Relaxed structures: NiFe

One point defect at a time was put into NiFe: Ni-on-Fe antisite (next to 6 Fe and 6 Ni); Ni vacancy (next to 7 Fe and 5 Ni); Ni vacancy (next to 6 Fe and 6 Ni). The perfect cell has 32 atoms. Its lattice was held, and the atoms relaxed.

A neutral Ni-on-Fe antisite (next to 6 Fe and 6 Ni) in NiFe (Fmmm), 32-atom cell, spin-polarized, relaxed in PBEsol:
{"group": "C2/m", "cell": {"a": 12.093, "b": 9.993, "c": 7.036, "beta": 125.58}, "sites": [["Fe", "2a", 0, 0, 0], ["Fe", "2b", 0, 0.5, 0], ["Fe", "2d", 0, 0.5, 0.5], ["Fe", "4i", 0.249, 0.5, 0.2475], ["Fe", "4i", 0.2495, 0, 0.25], ["Fe", "8j", 0.1233, 0.1314, 0.375], ["Fe", "8j", 0.1239, 0.3673, 0.8737], ["Ni", "2c", 0, 0, 0.5], ["Ni", "4g", 0, 0.2494, 0], ["Ni", "4h", 0, 0.2497, 0.5], ["Ni", "8j", 0.1255, 0.1227, 0.8742], ["Ni", "8j", 0.1257, 0.3764, 0.3759], ["Ni", "8j", 0.2488, 0.2493, 0.2487]]}

A neutral Ni vacancy (next to 7 Fe and 5 Ni) in NiFe (Fmmm), 32-atom cell, spin-polarized, relaxed in PBEsol:
{"group": "Imm2", "cell": {"a": 7.036, "b": 9.836, "c": 9.993}, "sites": [["Fe", "2a", 0, 0, 0.4345], ["Fe", "2a", 0, 0, 0.6978], ["Fe", "2b", 0, 0.5, 0.4337], ["Fe", "2b", 0, 0.5, 0.7077], ["Fe", "4d", 0, 0.2505, 0.199], ["Fe", "4d", 0, 0.2543, 0.9353], ["Fe", "8e", 0.2477, 0.3759, 0.0658], ["Fe", "8e", 0.2486, 0.3752, 0.5677], ["Ni", "2a", 0, 0, 0.1903], ["Ni", "2a", 0, 0, 0.9436], ["Ni", "2b", 0, 0.5, 0.1868], ["Ni", "4d", 0, 0.2498, 0.4447], ["Ni", "4d", 0, 0.2506, 0.6909], ["Ni", "8e", 0.2492, 0.1243, 0.3185], ["Ni", "8e", 0.2494, 0.1252, 0.8172]]}

A neutral Ni vacancy (next to 6 Fe and 6 Ni) in NiFe (Fmmm), 32-atom cell, spin-polarized, relaxed in PBEsol:
{"group": "I222", "cell": {"a": 7.036, "b": 9.836, "c": 9.993}, "sites": [["Fe", "4i", 0, 0, 0.2491], ["Fe", "4j", 0, 0.5, 0.2512], ["Fe", "8k", 0.0012, 0.249, 0.7501], ["Fe", "8k", 0.243, 0.3782, 0.386], ["Fe", "8k", 0.2494, 0.3753, 0.118], ["Ni", "2a", 0, 0, 0], ["Ni", "2c", 0, 0, 0.5], ["Ni", "2d", 0, 0.5, 0], ["Ni", "4g", 0, 0.2484, 0], ["Ni", "4h", 0, 0.2498, 0.5], ["Ni", "8k", 0.248, 0.3755, 0.6272], ["Ni", "8k", 0.2494, 0.374, 0.8732]]}
